Orthorhombic Sc2Mn2Ni3Rh from first principles

This crystal was built from ScMnRh2 (P4/mmm) by replacing 75% of the Rh by Ni in an ordered pattern.

Structure relaxed by r2SCAN in a DFT program. Relaxed separately: PBEsol and the machine-learned potential SevenNet-0.

Computing times, on virtual CPUs of a shared AMD EPYC server
Method | k-points | One run
r2SCAN | 9×9×9 | 2 min on 2 CPUs
PBEsol | 9×9×9 | 2.1 min on 1 CPU
SevenNet-0 | n/a | under 1 s on 1 CPU
PBEsol+DMFT (w2dynamics) | 8×8×8 | not given
One run is the wall time to compute the 8-atom cell from scratch, at fixed geometry with those k-points, plus any analysis of its bands, orbitals and charges, which differs between methods. DMFT's k-points and times are for primitive cells, which can have fewer atoms, and one run covers its bands and all the iterations of its loop.

r2SCAN tends to overstate a metal's moments. The formation energy's elemental references include antiferromagnetic fcc Mn. Bulk Sc2Mn2Ni3Rh was computed with parallel spins. At its relaxed geometry under PBEsol, the lower of two antiparallel starts ends about 30 meV per magnetic atom higher, and no other order was tried.

The crystal is orthorhombic (Fmmm). Its primitive cell in JSON:
{"lattice_angstrom": [[4.1102, 0.0, 3.303], [0.0, 4.1972, 3.303], [-4.1102, 0.0, 3.303]], "species": ["Sc", "Sc", "Mn", "Mn", "Ni", "Ni", "Ni", "Rh"], "fractional": [[0.0, 0.0, 0.0], [0.5, 0.0, 0.5], [0.0, 0.5, 0.5], [0.5, 0.5, 0.0], [0.0, 0.5, 0.0], [0.5, 0.5, 0.5], [0.5, 0.0, 0.0], [0.0, 0.0, 0.5]]}

Formation energy (eV/atom): r2SCAN gives −0.485, PBEsol gives −0.319, SevenNet-0 gives −0.411
Spin moment per atom (μB): r2SCAN gives 1.14, PBEsol gives 1.05
Volume per atom (Å³): r2SCAN gives 14.24, PBEsol gives 13.66, SevenNet-0 gives 14.51
Bulk modulus (GPa): PBEsol gives 149, SevenNet-0 gives 125

It has no band gap in r2SCAN. Dynamical mean-field theory (PBEsol+DMFT in w2dynamics; U = 6 eV and J = 0.76 eV on Mn d; U = 8.5 eV and J = 0.93 eV on Ni d; U = 4.5 eV and J = 0.67 eV on Rh d) describes the paramagnet at 600 K. Such results depend on U and J. The paramagnet is a bad metal, in which d electrons of Mn scatter too strongly to form quasiparticles, so it has no mass enhancement. It has unscreened d moments of up to 3.6 μB.

At 0 K, r2SCAN finds no imaginary vibration at the zone centre, though SevenNet-0 finds it unstable, with imaginary vibration at the zone centre (down to 40i cm⁻¹). Its r2SCAN energy of mixing from ScMnRh2 and ScMnNi2 in the P4/mmm structure is −12 meV/atom.